Relaxed structures: Nb2Mn3Pt

In Nb2Mn3Pt, one Pt atom in 4 was replaced by Ni, Pd or Ag. All runs used one cell of 24 atoms, in which the atoms and the lattice relaxed.

Nb2Mn3Pt (R-3m), relaxed in r2SCAN:
{"group": "R-3m", "cell": {"a": 4.732, "c": 12.822}, "sites": [["Mn", "9d", 0, 0.5, 0.5], ["Nb", "6c", 0, 0, 0.3845], ["Pt", "3a", 0, 0, 0]]}

Nb2Mn3Pt (R-3m), relaxed in r2SCAN+rVV10:
{"group": "R-3m", "cell": {"a": 4.723, "c": 12.772}, "sites": [["Mn", "9d", 0, 0.5, 0.5], ["Nb", "6c", 0, 0, 0.3842], ["Pt", "3a", 0, 0, 0]]}

Nb2Mn3Pt (R-3m), relaxed in HSE06:
{"group": "R-3m", "cell": {"a": 4.661, "c": 13.175}, "sites": [["Mn", "9d", 0, 0.5, 0.5], ["Nb", "6c", 0, 0, 0.3904], ["Pt", "3a", 0, 0, 0]]}

Nb2Mn3Pt (R-3m), relaxed in HSEsol:
{"group": "R-3m", "cell": {"a": 4.63, "c": 13.036}, "sites": [["Mn", "9d", 0, 0.5, 0.5], ["Nb", "6c", 0, 0, 0.3896], ["Pt", "3a", 0, 0, 0]]}

Ni substituting for Pt in Nb2Mn3Pt (R-3m), 1 in 4, relaxed in r2SCAN:
{"group": "R-3m", "cell": {"a": 9.442, "c": 12.66}, "sites": [["Mn", "18g", 0, 0.2502, 0.5], ["Mn", "18h", 0.0817, 0.1633, 0.1636], ["Nb", "6c", 0, 0, 0.3831], ["Nb", "18h", 0.006, 0.503, 0.617], ["Ni", "3a", 0, 0, 0], ["Pt", "9e", 0, 0.5, 0]]}

Ni substituting for Pt in Nb2Mn3Pt (R-3m), 1 in 4, relaxed in PBEsol:
{"group": "R-3m", "cell": {"a": 9.43, "c": 12.474}, "sites": [["Mn", "18g", 0, 0.2501, 0.5], ["Mn", "18h", 0.0817, 0.1633, 0.1635], ["Nb", "6c", 0, 0, 0.3811], ["Nb", "18h", 0.0054, 0.5027, 0.6189], ["Ni", "3a", 0, 0, 0], ["Pt", "9e", 0, 0.5, 0]]}

Ni substituting for Pt in Nb2Mn3Pt (R-3m), 1 in 4, relaxed in r2SCAN+rVV10:
{"group": "R-3m", "cell": {"a": 9.423, "c": 12.614}, "sites": [["Mn", "18g", 0, 0.2502, 0.5], ["Mn", "18h", 0.0817, 0.1634, 0.1636], ["Nb", "6c", 0, 0, 0.3828], ["Nb", "18h", 0.0059, 0.5029, 0.6173], ["Ni", "3a", 0, 0, 0], ["Pt", "9e", 0, 0.5, 0]]}

Ni substituting for Pt in Nb2Mn3Pt (R-3m), 1 in 4, relaxed in HSE06:
{"group": "R-3m", "cell": {"a": 9.301, "c": 13.008}, "sites": [["Mn", "18g", 0, 0.2507, 0.5], ["Mn", "18h", 0.0821, 0.1641, 0.1641], ["Nb", "6c", 0, 0, 0.3891], ["Nb", "18h", 0.0073, 0.5036, 0.6112], ["Ni", "3a", 0, 0, 0], ["Pt", "9e", 0, 0.5, 0]]}

Ni substituting for Pt in Nb2Mn3Pt (R-3m), 1 in 4, relaxed in HSEsol:
{"group": "R-3m", "cell": {"a": 9.231, "c": 12.879}, "sites": [["Mn", "18g", 0, 0.2503, 0.5], ["Mn", "18h", 0.0818, 0.1635, 0.1642], ["Nb", "6c", 0, 0, 0.3882], ["Nb", "18h", 0.0076, 0.5038, 0.6119], ["Ni", "3a", 0, 0, 0], ["Pt", "9e", 0, 0.5, 0]]}

Pd substituting for Pt in Nb2Mn3Pt (R-3m), 1 in 4, relaxed in r2SCAN:
{"group": "R-3m", "cell": {"a": 9.461, "c": 12.807}, "sites": [["Mn", "18g", 0, 0.2499, 0.5], ["Mn", "18h", 0.0829, 0.1657, 0.1668], ["Nb", "6c", 0, 0, 0.3845], ["Nb", "18h", 0.0008, 0.5004, 0.6155], ["Pd", "3a", 0, 0, 0], ["Pt", "9e", 0, 0.5, 0]]}

Pd substituting for Pt in Nb2Mn3Pt (R-3m), 1 in 4, relaxed in PBEsol:
{"group": "R-3m", "cell": {"a": 9.447, "c": 12.616}, "sites": [["Mn", "18g", 0, 0.25, 0.5], ["Mn", "18h", 0.0828, 0.1657, 0.1667], ["Nb", "6c", 0, 0, 0.3825], ["Nb", "18h", 0.0007, 0.5003, 0.6176], ["Pd", "3a", 0, 0, 0], ["Pt", "9e", 0, 0.5, 0]]}

Pd substituting for Pt in Nb2Mn3Pt (R-3m), 1 in 4, relaxed in r2SCAN+rVV10:
{"group": "R-3m", "cell": {"a": 9.439, "c": 12.765}, "sites": [["Mn", "18g", 0, 0.25, 0.5], ["Mn", "18h", 0.0829, 0.1657, 0.1667], ["Nb", "6c", 0, 0, 0.3842], ["Nb", "18h", 0.0009, 0.5004, 0.6158], ["Pd", "3a", 0, 0, 0], ["Pt", "9e", 0, 0.5, 0]]}

Pd substituting for Pt in Nb2Mn3Pt (R-3m), 1 in 4, relaxed in HSEsol:
{"group": "R-3m", "cell": {"a": 9.254, "c": 13.029}, "sites": [["Mn", "18g", 0, 0.2501, 0.5], ["Mn", "18h", 0.0829, 0.1657, 0.1668], ["Nb", "6c", 0, 0, 0.3895], ["Nb", "18h", 0.0013, 0.5006, 0.6105], ["Pd", "3a", 0, 0, 0], ["Pt", "9e", 0, 0.5, 0]]}

Ag substituting for Pt in Nb2Mn3Pt (R-3m), 1 in 4, relaxed in r2SCAN:
{"group": "R-3m", "cell": {"a": 9.481, "c": 12.824}, "sites": [["Ag", "3a", 0, 0, 0], ["Mn", "18g", 0, 0.2491, 0.5], ["Mn", "18h", 0.0829, 0.1658, 0.168], ["Nb", "6c", 0, 0, 0.3843], ["Nb", "18h", 0.0011, 0.5005, 0.3846], ["Pt", "9e", 0, 0.5, 0]]}

Ag substituting for Pt in Nb2Mn3Pt (R-3m), 1 in 4, relaxed in PBEsol:
{"group": "R-3m", "cell": {"a": 9.465, "c": 12.636}, "sites": [["Ag", "3a", 0, 0, 0], ["Mn", "18g", 0, 0.2491, 0.5], ["Mn", "18h", 0.0828, 0.1657, 0.1681], ["Nb", "6c", 0, 0, 0.3823], ["Nb", "18h", 0.0011, 0.5006, 0.3827], ["Pt", "9e", 0, 0.5, 0]]}

Ag substituting for Pt in Nb2Mn3Pt (R-3m), 1 in 4, relaxed in r2SCAN+rVV10:
{"group": "R-3m", "cell": {"a": 9.46, "c": 12.778}, "sites": [["Ag", "3a", 0, 0, 0], ["Mn", "18g", 0, 0.2491, 0.5], ["Mn", "18h", 0.0829, 0.1658, 0.1679], ["Nb", "6c", 0, 0, 0.384], ["Nb", "18h", 0.001, 0.5005, 0.3843], ["Pt", "9e", 0, 0.5, 0]]}

Ag substituting for Pt in Nb2Mn3Pt (R-3m), 1 in 4, relaxed in HSEsol:
{"group": "R-3m", "cell": {"a": 9.276, "c": 13.046}, "sites": [["Ag", "3a", 0, 0, 0], ["Mn", "18g", 0, 0.2495, 0.5], ["Mn", "18h", 0.0829, 0.1658, 0.1676], ["Nb", "6c", 0, 0, 0.3897], ["Nb", "18h", 0.0009, 0.5005, 0.3897], ["Pt", "9e", 0, 0.5, 0]]}
